Relaxed structures: FeCoPtNi

In FeCoPtNi, one Co atom in 8 was replaced by Al or Ag. All runs used one cell of 32 atoms, in which the atoms and the lattice relaxed.

Al substituting for Co in FeCoPtNi (Pmmm), 1 in 8, spin-polarized, relaxed in PBEsol:
{"group": "Fmmm", "cell": {"a": 7.365, "b": 14.378, "c": 14.516}, "sites": [["Al", "4a", 0, 0, 0], ["Co", "4b", 0, 0, 0.5], ["Co", "8c", 0, 0.25, 0.25], ["Co", "8h", 0, 0.2498, 0.5], ["Co", "8i", 0, 0, 0.2486], ["Fe", "16m", 0, 0.1245, 0.3749], ["Fe", "16m", 0, 0.1294, 0.1279], ["Ni", "16j", 0.25, 0.25, 0.1251], ["Ni", "16n", 0.2484, 0, 0.3735], ["Pt", "16k", 0.25, 0.1251, 0.25], ["Pt", "16o", 0.2487, 0.1254, 0]]}

Ag substituting for Co in FeCoPtNi (Pmmm), 1 in 8, spin-polarized, relaxed in PBEsol:
{"group": "Fmmm", "cell": {"a": 7.412, "b": 14.459, "c": 14.495}, "sites": [["Ag", "4a", 0, 0, 0], ["Co", "4b", 0, 0, 0.5], ["Co", "8c", 0, 0.25, 0.25], ["Co", "8h", 0, 0.2479, 0], ["Co", "8i", 0, 0, 0.2479], ["Fe", "16m", 0, 0.1265, 0.3749], ["Fe", "16m", 0, 0.1273, 0.1307], ["Ni", "16k", 0.25, 0.1263, 0.25], ["Ni", "16o", 0.2404, 0.1263, 0.5], ["Pt", "16j", 0.25, 0.25, 0.1248], ["Pt", "16n", 0.2423, 0, 0.372]]}
